Relaxed structures: VMn3Te8

In a sheet of VMn3Te8, one Mn atom in 9 was replaced by Cr or Ga. All runs used one cell of 36 atoms, in which the atoms and the in-plane lattice relaxed.

Cr substituting for Mn in a sheet of VMn3Te8, 1 in 9, spin-polarized, relaxed in r2SCAN:
36
Lattice="0 13.1674 0 -11.4217 -6.5837 0 0 0 16.1694" pbc="T T F"
Te -11.416 -4.397 6.496
Te -9.504 -1.081 6.458
Te -5.724 -1.081 6.458
Te -1.906 -1.099 6.511
Te -7.614 2.172 6.497
Te -3.801 2.203 6.523
Te -9.534 5.482 6.499
Te -5.695 5.482 6.499
Te -1.901 5.485 6.511
Te -7.614 8.754 6.511
Te -3.813 8.771 6.496
Te -0.006 8.787 6.523
Mn -9.521 -5.477 8.089
V -11.364 -2.195 8.085
Cr -7.614 -2.195 8.085
V -3.865 -2.195 8.085
Mn -9.521 1.088 8.081
Mn -5.708 1.088 8.081
Mn -1.904 1.097 8.085
V -7.614 4.389 8.085
Mn -3.801 4.389 8.085
Mn -5.708 7.69 8.089
Mn -1.904 7.681 8.085
Mn -0.006 10.973 8.085
Te -3.801 6.575 9.647
Te -0.006 13.159 9.647
Te -9.504 -3.308 9.711
Te -11.416 0.008 9.673
Te -7.614 0.024 9.659
Te -3.813 0.008 9.673
Te -9.534 3.296 9.671
Te -5.695 3.296 9.671
Te -1.901 3.293 9.658
Te -7.614 6.607 9.672
Te -5.724 9.859 9.711
Te -1.906 9.877 9.658

Cr substituting for Mn in a sheet of VMn3Te8, 1 in 9, spin-polarized, relaxed in PBEsol:
36
Lattice="0 12.6023 0 -10.7861 -6.3012 0 0 0 16.1694" pbc="T T F"
Te -8.927 -0.989 6.385
Te -5.454 -0.989 6.385
Te -10.773 -4.226 6.474
Te -1.828 -1.063 6.533
Te -7.191 2.088 6.456
Te -3.566 2.127 6.483
Te -1.767 5.238 6.533
Te -9.016 5.285 6.468
Te -5.365 5.285 6.468
Te -7.191 8.361 6.503
Te -3.608 8.376 6.474
Te -0.03 8.428 6.483
Mn -9.004 -5.259 8.106
V -10.567 -2.1 8.085
Cr -7.191 -2.1 8.085
V -3.814 -2.1 8.085
Mn -9.004 1.058 8.064
Mn -5.377 1.058 8.064
Mn -1.798 1.05 8.085
Mn -10.774 4.201 8.085
V -7.191 4.201 8.085
Mn -3.607 4.201 8.085
Mn -5.377 7.343 8.106
Mn -1.798 7.351 8.085
Te -1.767 3.164 9.637
Te -1.828 9.465 9.637
Te -10.773 0.026 9.695
Te -7.191 0.04 9.667
Te -3.608 0.026 9.695
Te -9.016 3.116 9.702
Te -5.365 3.116 9.702
Te -7.191 6.313 9.713
Te -3.566 6.274 9.687
Te -0.03 12.575 9.687
Te -8.927 -3.212 9.785
Te -5.454 9.39 9.785

Ga substituting for Mn in a sheet of VMn3Te8, 1 in 9, spin-polarized, relaxed in r2SCAN:
36
Lattice="0 13.1663 0 -11.4474 -6.5832 0 0 0 16.1694" pbc="T T F"
Te -11.442 -4.399 6.499
Te -9.623 -1.045 6.46
Te -5.64 -1.045 6.46
Te -7.632 2.181 6.498
Te -3.81 2.196 6.517
Te -9.54 5.485 6.481
Te -5.723 5.485 6.481
Te -1.936 5.49 6.496
Te -7.632 8.653 6.479
Te -3.822 8.768 6.499
Te -0.006 8.78 6.517
Te -1.88 12.073 6.496
Ga -7.632 -2.194 8.085
Mn -9.546 1.111 8.082
Mn -5.718 1.111 8.082
Mn -1.908 1.097 8.085
Mn -11.43 4.389 8.085
V -7.632 4.389 8.085
Mn -3.833 4.389 8.085
V -0.017 4.389 8.085
Mn -9.546 7.667 8.088
Mn -5.718 7.667 8.088
Mn -1.908 7.68 8.085
V -3.799 10.972 8.085
Te -9.623 -3.344 9.709
Te -11.442 0.01 9.67
Te -3.822 0.01 9.67
Te -0.006 -0.002 9.652
Te -7.632 0.124 9.69
Te -9.54 3.293 9.689
Te -5.723 3.293 9.689
Te -1.936 3.287 9.673
Te -7.632 6.596 9.672
Te -3.81 6.581 9.652
Te -5.64 9.822 9.709
Te -1.88 9.87 9.673

Ga substituting for Mn in a sheet of VMn3Te8, 1 in 9, spin-polarized, relaxed in PBEsol:
36
Lattice="0 12.6659 0 -10.9304 -6.333 0 0 0 16.1694" pbc="T T F"
Te -9.226 -0.939 6.44
Te -5.348 -0.939 6.44
Te -10.911 -4.258 6.495
Te -7.287 2.098 6.465
Te -3.617 2.126 6.489
Te -9.126 5.274 6.457
Te -5.448 5.274 6.457
Te -1.879 5.305 6.473
Te -7.287 8.285 6.487
Te -3.663 8.408 6.495
Te -0.026 8.459 6.489
Te -1.764 11.638 6.473
Ga -7.287 -2.111 8.085
Mn -9.118 1.113 8.069
Mn -5.456 1.113 8.069
Mn -1.822 1.055 8.085
Mn -10.921 4.222 8.085
V -7.287 4.222 8.085
Mn -3.653 4.222 8.085
V -0.035 4.222 8.085
Mn -9.118 7.331 8.101
Mn -5.456 7.331 8.101
Mn -1.822 7.388 8.085
V -3.608 10.555 8.085
Te -9.226 -3.283 9.729
Te -10.911 0.036 9.675
Te -3.663 0.036 9.675
Te -0.026 -0.015 9.681
Te -7.287 0.159 9.683
Te -1.879 3.139 9.696
Te -9.126 3.17 9.712
Te -5.448 3.17 9.712
Te -7.287 6.346 9.705
Te -3.617 6.318 9.681
Te -5.348 9.383 9.729
Te -1.764 9.472 9.696
